Relaxed structures: Nb5Se4

In Nb5Se4, one Nb atom in 15 (7-fold site) was replaced by Ag, Pb or Bi. All runs used one cell of 27 atoms, in which the atoms and the lattice relaxed.

Ag substituting for Nb (7-fold site) in Nb5Se4 (I4/m), 1 in 15, relaxed in r2SCAN (our DFT code):
27
Lattice="-4.9712 4.941 5.2769 -4.9755 -4.9454 -5.2769 4.9712 -4.941 5.2769" pbc="T T T"
Nb -4.969 -4.949 -5.262
Nb -4.951 -4.93 -1.759
Se -2.26 -4.353 -1.759
Se -5.506 -2.154 -1.759
Se -0.603 -7.097 -0.015
Nb -3.035 -6.194 0.005
Nb -3.779 -3.075 0.112
Se -2.759 -0.554 0.104
Nb 1.193 -8.016 1.647
Nb -4.969 -4.949 1.744
Se -2.178 -4.375 1.778
Se -5.574 -2.156 1.774
Nb -8.006 -1.253 1.754
Nb -1.91 1.259 1.775
Nb -1.231 -1.924 1.896
Nb -3.039 -6.24 3.518
Nb 3.047 -3.732 3.518
Nb -3.737 -3.028 3.518
Se 0.633 -2.829 3.518
Se -2.831 -0.537 3.518
Ag -6.312 3.027 3.518
Nb -1.231 -1.924 5.14
Se -2.178 -4.375 5.258
Nb -1.91 1.259 5.261
Se -4.374 2.205 5.34
Se -2.759 -0.554 6.932
Se 0.598 -2.736 6.972

Ag substituting for Nb (7-fold site) in Nb5Se4 (I4/m), 1 in 15, relaxed in PBEsol (our DFT code):
27
Lattice="-4.9214 4.912 5.192 -4.9142 -4.9047 -5.192 4.9214 -4.912 5.192" pbc="T T T"
Nb -4.879 -4.889 -1.731
Se -2.188 -4.363 -1.731
Se -5.434 -2.127 -1.731
Se -0.565 -7.044 -0.009
Nb -2.98 -6.159 0.014
Nb 0.002 -0.011 0.008
Nb -3.706 -3.029 0.086
Se -2.758 -0.525 0.101
Nb 1.216 -7.941 1.645
Se -2.136 -4.346 1.747
Se -5.486 -2.132 1.74
Nb -7.902 -1.247 1.717
Nb -1.901 1.255 1.745
Nb -1.224 -1.913 1.842
Nb -2.992 -6.182 3.461
Nb 3.009 -3.704 3.461
Nb -3.686 -2.993 3.461
Se 0.613 -2.809 3.461
Se -2.803 -0.526 3.461
Ag -6.302 3.003 3.461
Nb -1.224 -1.913 5.08
Se -2.136 -4.346 5.176
Nb -1.901 1.255 5.178
Se -4.344 2.186 5.244
Se -2.758 -0.525 6.822
Se 0.577 -2.726 6.87
Nb 0.002 -0.011 6.915

Ag substituting for Nb (7-fold site) in Nb5Se4 (I4/m), 1 in 15, relaxed in SG4 (VASP):
27
Lattice="-4.9137 4.9064 5.1715 -4.9044 -4.8971 -5.1715 4.9137 -4.9064 5.1715" pbc="T T T"
Nb -4.868 -4.883 -1.724
Se -2.171 -4.368 -1.724
Se -5.416 -2.118 -1.724
Se -0.554 -7.027 -0.008
Nb -2.972 -6.158 0.015
Nb 0.002 -0.012 0.007
Nb -3.689 -3.022 0.082
Se -2.764 -0.515 0.099
Nb 1.225 -7.928 1.642
Se -2.124 -4.346 1.74
Se -5.468 -2.121 1.732
Nb -7.886 -1.252 1.709
Nb -1.899 1.261 1.738
Nb -1.228 -1.911 1.829
Nb -2.981 -6.178 3.448
Nb 3.002 -3.691 3.448
Nb -3.674 -2.988 3.448
Se 0.603 -2.811 3.448
Se -2.803 -0.521 3.448
Ag -6.304 3.003 3.448
Nb -1.228 -1.911 5.066
Se -2.124 -4.346 5.155
Nb -1.899 1.261 5.158
Se -4.344 2.177 5.219
Se 0.569 -2.73 6.848
Se -2.764 -0.515 6.797
Nb 0.002 -0.012 6.889

Ag substituting for Nb (7-fold site) in Nb5Se4 (I4/m), 1 in 15, relaxed in HSE06 (our DFT code):
27
Lattice="-4.9423 4.9195 5.2242 -4.948 -4.9252 -5.2242 4.9423 -4.9195 5.2242" pbc="T T T"
Nb -4.941 -4.923 -5.21
Nb -4.922 -4.914 -1.741
Se -2.252 -4.353 -1.741
Se -5.476 -2.156 -1.741
Se -0.595 -7.067 -0.009
Nb -3.002 -6.173 0.016
Nb -3.75 -3.054 0.107
Se -2.749 -0.542 0.104
Nb 1.193 -7.973 1.635
Nb -4.941 -4.923 1.727
Nb -7.944 -1.254 1.726
Se -2.168 -4.357 1.76
Se -5.537 -2.148 1.751
Nb -1.912 1.255 1.752
Nb -1.229 -1.927 1.87
Nb -3.013 -6.217 3.483
Nb 3.017 -3.709 3.483
Nb -3.714 -3.005 3.483
Se 0.626 -2.808 3.483
Se -2.809 -0.536 3.483
Ag -6.294 2.995 3.483
Nb -1.229 -1.927 5.096
Se -2.168 -4.357 5.206
Nb -1.912 1.255 5.213
Se -4.346 2.2 5.289
Se 0.596 -2.72 6.901
Se -2.749 -0.542 6.862

Pb substituting for Nb (7-fold site) in Nb5Se4 (I4/m), 1 in 15, relaxed in r2SCAN (our DFT code):
27
Lattice="-4.9463 5.0534 5.2917 -4.9566 -5.0638 -5.2917 4.9463 -5.0534 5.2917" pbc="T T T"
Nb -4.934 -5.076 -1.764
Se -2.231 -4.706 -1.764
Se -5.412 -2.198 -1.764
Se -0.6 -7.306 -0.001
Nb -0.004 -0.006 0.024
Nb -3.02 -6.366 0.069
Nb -3.742 -3.204 0.105
Se -2.862 -0.438 0.209
Nb 1.205 -8.257 1.659
Nb -7.966 -1.312 1.695
Se -2.136 -4.477 1.783
Se -5.546 -2.252 1.765
Nb -1.862 1.309 1.849
Nb -1.265 -1.955 1.857
Nb -2.935 -6.359 3.528
Nb 3.03 -3.761 3.528
Nb -3.702 -3.117 3.528
Se 0.628 -2.819 3.528
Se -2.799 -0.58 3.528
Pb -6.473 3.118 3.528
Nb -1.265 -1.955 5.199
Nb -1.862 1.309 5.207
Se -2.136 -4.477 5.272
Se -4.314 2.276 5.308
Se -2.862 -0.438 6.846
Se 0.632 -2.777 7.04
Nb -0.004 -0.006 7.032

Pb substituting for Nb (7-fold site) in Nb5Se4 (I4/m), 1 in 15, relaxed in PBEsol (our DFT code):
27
Lattice="-4.9096 5.0034 5.2088 -4.9115 -5.0056 -5.2088 4.9096 -5.0034 5.2088" pbc="T T T"
Nb -4.876 -5.017 -1.736
Se -2.181 -4.656 -1.736
Se -5.372 -2.16 -1.736
Se -0.572 -7.219 -0.004
Nb -0.007 -0.01 0.019
Nb -2.984 -6.307 0.057
Nb -3.689 -3.14 0.086
Se -2.87 -0.429 0.206
Nb 1.22 -8.143 1.65
Se -5.482 -2.215 1.74
Nb -7.894 -1.304 1.679
Se -2.114 -4.43 1.75
Nb -1.251 -1.94 1.81
Nb -1.853 1.297 1.81
Nb -2.908 -6.277 3.473
Nb 2.992 -3.732 3.473
Nb -3.666 -3.068 3.473
Se 0.605 -2.807 3.473
Se -2.77 -0.566 3.473
Pb -6.424 3.092 3.473
Nb -1.251 -1.94 5.136
Nb -1.853 1.297 5.135
Se -2.114 -4.43 5.195
Se -4.285 2.236 5.223
Se -2.87 -0.429 6.739
Se 0.624 -2.767 6.931
Nb -0.007 -0.01 6.926

Pb substituting for Nb (7-fold site) in Nb5Se4 (I4/m), 1 in 15, relaxed in SG4 (VASP):
27
Lattice="-4.9028 4.9955 5.1867 -4.9022 -4.9953 -5.1867 4.9028 -4.9955 5.1867" pbc="T T T"
Nb -4.865 -5.005 -1.729
Se -2.163 -4.649 -1.729
Se -5.355 -2.148 -1.729
Se -0.562 -7.2 -0.006
Nb -0.009 -0.011 0.017
Nb -2.976 -6.303 0.056
Nb -3.672 -3.131 0.086
Se -2.877 -0.42 0.205
Nb 1.231 -8.127 1.643
Se -2.099 -4.43 1.742
Se -5.465 -2.204 1.735
Nb -7.879 -1.307 1.673
Nb -1.255 -1.938 1.8
Nb -1.852 1.304 1.8
Nb -2.9 -6.271 3.458
Nb 2.983 -3.722 3.458
Nb -3.651 -3.063 3.458
Se 0.595 -2.809 3.458
Se -2.77 -0.557 3.458
Pb -6.422 3.093 3.458
Nb -1.255 -1.938 5.116
Nb -1.852 1.304 5.116
Se -2.099 -4.43 5.174
Se -4.288 2.225 5.199
Se -2.877 -0.42 6.711
Se 0.615 -2.77 6.904
Nb -0.009 -0.011 6.899

Pb substituting for Nb (7-fold site) in Nb5Se4 (I4/m), 1 in 15, relaxed in HSE06 (our DFT code):
27
Lattice="-4.9299 5.012 5.2354 -4.9421 -5.0242 -5.2354 4.9299 -5.012 5.2354" pbc="T T T"
Nb -4.916 -5.036 -1.745
Se -2.232 -4.657 -1.745
Se -5.403 -2.185 -1.745
Se -0.594 -7.244 -0.001
Nb -0.005 0 0.027
Nb -2.999 -6.326 0.064
Nb -3.723 -3.163 0.1
Se -2.858 -0.438 0.203
Nb 1.207 -8.175 1.645
Se -5.524 -2.232 1.746
Nb -7.929 -1.314 1.681
Se -2.138 -4.445 1.761
Nb -1.265 -1.955 1.83
Nb -1.866 1.299 1.823
Nb -2.921 -6.313 3.49
Nb 3.005 -3.724 3.49
Nb -3.69 -3.077 3.49
Se 0.617 -2.798 3.49
Se -2.781 -0.573 3.49
Pb -6.439 3.089 3.49
Se -2.138 -4.445 5.219
Nb -1.265 -1.955 5.15
Nb -1.866 1.299 5.158
Se -4.297 2.254 5.258
Se -2.858 -0.438 6.778
Se 0.633 -2.758 6.958
Nb -0.005 0 6.954

Bi substituting for Nb (7-fold site) in Nb5Se4 (I4/m), 1 in 15, relaxed in r2SCAN (our DFT code):
27
Lattice="-4.9687 5.0543 5.2631 -4.9727 -5.0587 -5.2631 4.9687 -5.0543 5.2631" pbc="T T T"
Nb -4.945 -5.073 -1.754
Se -2.222 -4.699 -1.754
Se -5.44 -2.176 -1.754
Se -0.593 -7.313 -0.013
Nb 0.001 -0.017 0.025
Nb -3.025 -6.378 0.054
Nb -3.741 -3.177 0.084
Se -2.917 -0.427 0.229
Nb 1.228 -8.231 1.671
Nb -7.994 -1.323 1.7
Se -2.143 -4.472 1.757
Se -5.562 -2.259 1.767
Nb -1.266 -1.956 1.827
Nb -1.854 1.318 1.833
Nb -2.915 -6.346 3.509
Nb 3.038 -3.79 3.509
Nb -3.705 -3.124 3.509
Se 0.626 -2.829 3.509
Se -2.787 -0.592 3.509
Bi -6.58 3.134 3.509
Nb -1.266 -1.956 5.19
Nb -1.854 1.318 5.184
Se -4.318 2.287 5.25
Se -2.143 -4.472 5.26
Se -2.917 -0.427 6.788
Se 0.651 -2.768 7.031
Nb 0.001 -0.017 6.993

Bi substituting for Nb (7-fold site) in Nb5Se4 (I4/m), 1 in 15, relaxed in PBEsol (our DFT code):
27
Lattice="-4.9311 4.9901 5.1863 -4.945 -5.0043 -5.1863 4.9311 -4.9901 5.1863" pbc="T T T"
Nb -4.911 -5.019 -1.729
Se -2.202 -4.645 -1.729
Se -5.409 -2.153 -1.729
Se -0.584 -7.216 -0.017
Nb -3.01 -6.315 0.047
Nb 0.004 -0.016 0.017
Nb -3.709 -3.123 0.077
Se -2.926 -0.424 0.225
Nb 1.222 -8.113 1.652
Se -2.128 -4.427 1.728
Se -5.515 -2.226 1.746
Nb -7.941 -1.325 1.682
Nb -1.256 -1.941 1.785
Nb -1.847 1.301 1.793
Nb -2.909 -6.263 3.458
Nb 3 -3.75 3.458
Nb -3.679 -3.077 3.458
Se 0.6 -2.814 3.458
Se -2.763 -0.576 3.458
Bi -6.514 3.089 3.458
Nb -1.256 -1.941 5.13
Nb -1.847 1.301 5.122
Se -2.128 -4.427 5.187
Se -4.293 2.236 5.175
Se -2.926 -0.424 6.69
Se 0.638 -2.754 6.926
Nb 0.004 -0.016 6.898

Bi substituting for Nb (7-fold site) in Nb5Se4 (I4/m), 1 in 15, relaxed in SG4 (VASP):
27
Lattice="-4.9252 4.9793 5.1656 -4.9396 -4.9939 -5.1656 4.9252 -4.9793 5.1656" pbc="T T T"
Nb -4.904 -5.009 -1.722
Se -2.19 -4.635 -1.722
Se -5.399 -2.145 -1.722
Se -0.576 -7.194 -0.019
Nb -3.005 -6.311 0.041
Nb 0.005 -0.015 0.016
Nb -3.695 -3.111 0.074
Se -2.939 -0.419 0.221
Nb 1.23 -8.091 1.647
Se -2.118 -4.425 1.719
Se -5.501 -2.215 1.741
Nb -7.93 -1.332 1.681
Nb -1.262 -1.939 1.773
Nb -1.846 1.303 1.781
Nb -2.905 -6.254 3.444
Nb 2.991 -3.735 3.444
Nb -3.667 -3.069 3.444
Se 0.588 -2.816 3.444
Se -2.764 -0.568 3.444
Bi -6.506 3.088 3.444
Nb -1.262 -1.939 5.115
Nb -1.846 1.303 5.106
Se -2.118 -4.425 5.168
Se -4.294 2.224 5.153
Se -2.939 -0.419 6.666
Se 0.631 -2.755 6.9
Nb 0.005 -0.015 6.872

Bi substituting for Nb (7-fold site) in Nb5Se4 (I4/m), 1 in 15, relaxed in HSE06 (our DFT code):
27
Lattice="-4.951 5.0076 5.21 -4.9633 -5.0201 -5.21 4.951 -5.0076 5.21" pbc="T T T"
Nb -4.932 -5.031 -1.737
Se -2.226 -4.656 -1.737
Se -5.432 -2.163 -1.737
Se -0.594 -7.248 -0.013
Nb 0 -0.01 0.026
Nb -3.012 -6.336 0.052
Nb -3.728 -3.14 0.081
Se -2.908 -0.431 0.222
Nb 1.223 -8.147 1.656
Se -2.147 -4.441 1.739
Se -5.545 -2.241 1.749
Nb -7.963 -1.329 1.685
Nb -1.264 -1.956 1.805
Nb -1.858 1.307 1.811
Nb -2.909 -6.299 3.473
Nb 3.013 -3.743 3.473
Nb -3.695 -3.082 3.473
Se 0.616 -2.807 3.473
Se -2.771 -0.585 3.473
Bi -6.55 3.094 3.473
Nb -1.264 -1.956 5.141
Nb -1.858 1.307 5.135
Se -2.147 -4.441 5.207
Se -4.307 2.261 5.201
Se -2.908 -0.431 6.725
Nb 0 -0.01 6.92
Se 0.644 -2.747 6.955
